Computed properties of PtPd3Cu3 (R-3)

The starting structure is a calculated one from the Alexandria database (agm003541332).

We optimised the atoms and lattice with plane-wave r2SCAN in our DFT code, keeping the symmetry. We then ran the hybrid HSE06 (our DFT code) on the result. For comparison we relaxed it with PBEsol (our DFT code) and the machine-learned potential SevenNet-l3i5.

Computing times, on virtual CPUs of a shared AMD EPYC server
Method | k-points | One run
r2SCAN (our DFT code) | 6×6×6 | 2.2 min on 1 CPU
r2SCAN (VASP) | 6×6×6 | not given
PBEsol (our DFT code) | 6×6×6 | 96 s on 1 CPU
r2SCAN+D3(BJ) (our DFT code) | 6×6×6 | 1.8 min on 1 CPU
HSE06 (our DFT code) | 6×6×6 | 2.2 min on 12 CPUs
SevenNet-l3i5 | n/a | under 1 s on 1 CPU
PBEsol+DMFT (w2dynamics) | 6×6×6 | not given
One run is the wall time to compute the 14-atom cell from scratch, at fixed geometry with those k-points, plus any analysis of its bands, orbitals and charges, which differs between methods. DMFT's k-points and times are for primitive cells, which can have fewer atoms, and one run covers its bands and all the iterations of its loop.

HSE06 tends to make a metal's bands too wide and its moments too large, so a GGA is often nearer to measurement. The density of states is a broadened average over interpolated bands, and can be 20% or more from the value at the Fermi level itself.

Property | r2SCAN | HSE06 | PBEsol | SevenNet-l3i5
Formation energy (eV/atom) | −0.099 | n/a | −0.081 | −0.117
Volume per atom (Å³) | 13.60 | n/a | 13.34 | 13.88
Bulk modulus (GPa) | n/a | n/a | 199 | 185
Density of states within 0.4 eV of E_F (states/eV per atom) | 0.87 | 0.55 | 0.93 | n/a
Shear modulus (GPa) | n/a | n/a | 58 | 53
Debye temperature from elasticity (K) | n/a | n/a | 304 | 293
Highest phonon at Γ (cm⁻¹) | n/a | n/a | 246 | 230

It has no band gap in r2SCAN, and the states at the Fermi level are mainly Pd d and Pt d. It has none in HSE06 either. Dynamical mean-field theory (PBEsol+DMFT in w2dynamics; U = 5.1 eV and J = 0.7 eV on Pd d) describes the paramagnet at 600 K. Such results depend on U and J. The paramagnet is a Fermi liquid. It has a mass enhancement of 1.0 and no large unscreened d moment.

At 0 K, PBEsol finds no imaginary vibration at the zone centre.

Trigonal, R-3 (No. 148, hexagonal axes), with a = 7.086 Å, c = 13.136 Å
Cu 18f (0.2343, 0.1864, 0.0821)
Pd 18f (0.0929, 0.4641, 0.0817)
Pt 6c (0, 0, 0.2414)